Crystal record: HgCd6Se5Te2 (R3m)

This crystal was derived from MgZn6Se5Te2 (R3m; itself made from ZnSe by substitution) by replacing Zn by Cd, then replacing Mg by Hg.

Method
Structure relaxed by HSE06 in the program VASP. Relaxed separately: r2SCAN (VASP) and the machine-learned potential PET-MAD-S 1.6.

Computing times, on virtual CPUs of a shared Intel Xeon server
Method | k-points | One run
HSE06 (VASP) | 3×3×3 | 18 min on 16 CPUs
r2SCAN (VASP) | 6×6×6 | 2.9 min on 16 CPUs
TM (VASP) | 6×6×6 | 4.7 min on 6 CPUs
PET-MAD-S 1.6 | n/a | under 1 s on 1 CPU
One run is the wall time to compute the 14-atom cell from scratch, at fixed geometry with those k-points, plus any analysis of its bands, orbitals and charges, which differs between methods. Semilocal runs correct the energies, forces and stresses of HSE06 (VASP) for a coarse k-mesh, and a single run's time leaves them out.

Spin-orbit coupling is left out of the properties listed below, though the crystal holds Hg and Te. The HSE06 k-mesh is coarse, which can put its gap about 0.1 eV off.

Properties
Property | HSE06 | r2SCAN | PET-MAD-S 1.6
Band gap (eV) | 0.53 | 0.12 | n/a
Formation energy (eV/atom) | −0.643 | −0.623 | −0.640
Volume per atom (Å³) | 30.76 | 30.70 | 30.66
Bulk modulus (GPa) | n/a | n/a | 44

In HSE06 the valence edge is mainly Te p; the conduction edge is mainly Cd s and Se s. PBEsol in the program VASP disagrees on the formation energy, giving −0.454 eV/atom.

Stability
At 0 K, PET-MAD-S 1.6 finds no imaginary vibration in a supercell of 56 atoms.

Structure
The crystal is trigonal (R3m). Its primitive cell in fractional coordinates:
a, b, c = 4.431, 4.431, 25.45 Å; α, β, γ = 94.99°, 90°, 60°
Hg 0.2898 0.4203 0.1305
Cd 0.0024 0.9952 0.9929
Cd 0.5716 0.8568 0.2853
Cd 0.853 0.2939 0.4409
Cd 0.1403 0.7194 0.579
Cd 0.4277 0.1446 0.7169
Cd 0.7151 0.5699 0.8548
Se 0.325 0.3501 0.0251
Se 0.1754 0.6491 0.4737
Se 0.4628 0.0744 0.6116
Se 0.7502 0.4996 0.7495
Se 0.0375 0.9249 0.8874
Te 0.6088 0.7825 0.1737
Te 0.8904 0.2192 0.3288

Hg has 1 Se at 2.67 and 3 Te at 2.78 Å.